Relaxed structures: LiFeF4

Films of LiFeF4 with (100) faces were cut to different thicknesses. Each has the bulk's composition, and bare surfaces. Indices refer to the conventional cell of the ordered crystal (Cmmm). The in-plane lattice was held at the bulk's, and all atoms relaxed.

The (100) surface of LiFeF4 (Cmmm), 9.7 Å film, spin-polarized, not the ground state, relaxed in PBE (VASP):
18
Lattice="3.0783 0 0 0 6.8884 0 0 0 22.1417" pbc="T T F"
F 0 3.444 6.485
Li 1.539 3.444 7.275
F 1.539 1.217 7.541
F 1.539 5.672 7.541
Fe 0 0 7.864
F 0 3.444 9.239
F 0 0 9.725
Li 1.539 0 11.071
F 1.539 2.118 11.071
Fe 0 3.444 11.071
F 1.539 4.77 11.071
F 0 0 12.417
F 0 3.444 12.902
Fe 0 0 14.278
F 1.539 1.217 14.601
F 1.539 5.672 14.601
Li 1.539 3.444 14.866
F 0 3.444 15.657
